Relaxed structures: Sn2SSe

In Sn2SSe, every Sn atom was replaced by Cd or Pb. Each began in the structure of Sn2SSe, and the atoms and the lattice relaxed within its symmetry.

Cd2SSe (R-3m), relaxed in PBEsol:
{"group": "R-3m", "cell": {"a": 3.895, "c": 19.131}, "sites": [["Cd", "6c", 0, 0, 0.2467], ["S", "3b", 0, 0, 0.5], ["Se", "3a", 0, 0, 0]]}

Pb2SSe (R-3m), held on the lattice of Sn2SSe, relaxed in PBEsol:
{"group": "R-3m", "cell": {"a": 4.136, "c": 20.204}, "sites": [["Pb", "6c", 0, 0, 0.2466], ["S", "3b", 0, 0, 0.5], ["Se", "3a", 0, 0, 0]]}
